Relaxed structures: Na2AcYSe4

One point defect at a time was put into Na2AcYSe4: Se vacancy (next to 2 Ac, 3 Na and 1 Y); Ac-on-Y antisite; Ac vacancy. The perfect cell has 32 atoms. Its lattice was held, and the atoms relaxed.

A neutral Se vacancy (next to 2 Ac, 3 Na and 1 Y) in Na2AcYSe4 (P2/m), 32-atom cell, spin-polarized, relaxed in r2SCAN:
31
Lattice="0 -8.6364 0 4.8654 -4.3182 7.0528 -9.9147 0 7.0773" pbc="T T T"
Na -1.267 -2.159 3.531
Na -1.307 -6.477 3.594
Se 3.511 -10.795 5.322
Se 0.022 -8.637 5.443
Se -3.799 -6.477 5.415
Se 3.54 -6.477 5.391
Se 0.022 -4.318 5.443
Se -3.839 -2.159 5.409
Se -7.352 -8.599 5.526
Se -7.352 -4.356 5.526
Y 1.184 -10.795 7.029
Na 4.825 -8.646 7.003
Na 4.825 -4.308 7.003
Na -2.507 -8.652 7.07
Y -6.112 -6.477 7.113
Y 1.169 -6.477 7.053
Na -2.507 -4.302 7.07
Y -6.188 -2.159 7.091
Se -1.2 -10.795 8.714
Se -5.037 -8.664 8.714
Se 2.325 -8.64 8.672
Se -1.213 -6.477 8.727
Se -5.037 -4.29 8.714
Se 2.325 -4.315 8.672
Se -8.619 -2.159 8.702
Ac -7.531 -8.573 10.527
Ac -7.531 -4.382 10.527
Ac -0.096 -12.949 10.592
Na -3.812 -10.795 10.637
Ac -0.096 -8.642 10.592
Na -3.808 -6.477 10.64

A neutral Se vacancy (next to 2 Ac, 3 Na and 1 Y) in Na2AcYSe4 (P2/m), 32-atom cell, spin-polarized, relaxed in PBEsol:
31
Lattice="0 -8.5489 0 4.8235 -4.2745 6.9831 -9.8212 0 7.0017" pbc="T T T"
Na 0.001 -8.504 0.008
Na 0.001 -4.32 0.008
Na -1.311 -6.412 3.535
Na -1.255 -2.137 3.487
Se 3.5 -10.686 5.305
Se -7.289 -8.521 5.448
Se 0.025 -8.539 5.372
Se -3.785 -6.412 5.353
Se 3.524 -6.412 5.358
Se -7.289 -4.303 5.448
Se 0.025 -4.284 5.372
Se -3.803 -2.137 5.351
Y 1.154 -10.686 6.966
Na -2.492 -8.559 6.986
Y -6.073 -6.412 6.998
Y 1.163 -6.412 6.987
Na -2.492 -4.265 6.986
Y -6.141 -2.137 7.003
Se -1.204 -10.686 8.613
Se -5.016 -8.553 8.61
Se 2.299 -8.559 8.576
Se -1.205 -6.412 8.619
Se -5.016 -4.271 8.61
Se 2.299 -4.265 8.576
Se -8.519 -2.137 8.633
Na -3.75 -10.686 10.509
Ac -7.424 -8.517 10.468
Ac -0.098 -8.55 10.474
Na -3.755 -6.412 10.523
Ac -7.424 -4.306 10.468
Ac -0.098 -4.274 10.474

A neutral Ac-on-Y antisite in Na2AcYSe4 (P2/m), 32-atom cell, relaxed in r2SCAN:
{"group": "C2/m", "cell": {"a": 17.136, "b": 8.636, "c": 12.182, "beta": 90.92}, "sites": [["Ac", "2a", 0, 0, 0], ["Ac", "8j", 0.1271, 0.2525, 0.7473], ["Na", "2c", 0, 0, 0.5], ["Na", "2d", 0, 0.5, 0.5], ["Na", "4i", 0.2497, 0, 0.0003], ["Na", "8j", 0.1243, 0.2532, 0.2518], ["Se", "4i", 0.0001, 0, 0.7466], ["Se", "4i", 0.0015, 0.5, 0.2383], ["Se", "4i", 0.2449, 0, 0.263], ["Se", "4i", 0.248, 0.5, 0.2623], ["Se", "8j", 0.1214, 0.2636, 0.0013], ["Se", "8j", 0.1349, 0.2528, 0.4967], ["Y", "2b", 0, 0.5, 0], ["Y", "4i", 0.2489, 0, 0.5001]]}

A neutral Ac-on-Y antisite in Na2AcYSe4 (P2/m), 32-atom cell, relaxed in PBEsol:
{"group": "C2/m", "cell": {"a": 16.974, "b": 8.549, "c": 12.062, "beta": 90.85}, "sites": [["Ac", "2a", 0, 0, 0], ["Ac", "8j", 0.1272, 0.2526, 0.7472], ["Na", "2c", 0, 0, 0.5], ["Na", "2d", 0, 0.5, 0.5], ["Na", "4i", 0.2489, 0, 0.0007], ["Na", "8j", 0.1241, 0.253, 0.2514], ["Se", "4i", 0.0004, 0, 0.7469], ["Se", "4i", 0.0013, 0.5, 0.2381], ["Se", "4i", 0.2448, 0, 0.2632], ["Se", "4i", 0.2479, 0.5, 0.2624], ["Se", "8j", 0.1212, 0.2638, 0.0011], ["Se", "8j", 0.1351, 0.2527, 0.4967], ["Y", "2b", 0, 0.5, 0], ["Y", "4i", 0.2489, 0, 0.5001]]}

A neutral Ac vacancy in Na2AcYSe4 (P2/m), 32-atom cell, spin-polarized, relaxed in r2SCAN:
{"group": "C2/m", "cell": {"a": 17.136, "b": 8.636, "c": 12.182, "beta": 90.92}, "sites": [["Ac", "2b", 0, 0.5, 0], ["Ac", "4i", 0.2476, 0.5, 0.4975], ["Na", "2c", 0, 0, 0.5], ["Na", "2d", 0, 0.5, 0.5], ["Na", "4i", 0.2447, 0, 0.0019], ["Na", "8j", 0.1206, 0.2407, 0.2388], ["Se", "4i", 0.0112, 0.5, 0.7472], ["Se", "4i", 0.0156, 0, 0.7622], ["Se", "4i", 0.243, 0.5, 0.7511], ["Se", "4i", 0.2448, 0, 0.754], ["Se", "8j", 0.1223, 0.2457, 0.5133], ["Se", "8j", 0.1268, 0.2477, 0.9857], ["Y", "8j", 0.1273, 0.2497, 0.7531]]}

A neutral Ac vacancy in Na2AcYSe4 (P2/m), 32-atom cell, spin-polarized, relaxed in PBEsol:
{"group": "C2/m", "cell": {"a": 16.974, "b": 8.549, "c": 12.062, "beta": 90.85}, "sites": [["Ac", "2b", 0, 0.5, 0], ["Ac", "4i", 0.2479, 0.5, 0.4982], ["Na", "2c", 0, 0, 0.5], ["Na", "2d", 0, 0.5, 0.5], ["Na", "4i", 0.246, 0, 0.0017], ["Na", "8j", 0.1208, 0.2396, 0.2392], ["Se", "4i", 0.0105, 0.5, 0.747], ["Se", "4i", 0.0145, 0, 0.759], ["Se", "4i", 0.2413, 0.5, 0.7509], ["Se", "4i", 0.2432, 0, 0.7534], ["Se", "8j", 0.1225, 0.2465, 0.5124], ["Se", "8j", 0.1271, 0.2491, 0.9849], ["Y", "8j", 0.1255, 0.2481, 0.7522]]}
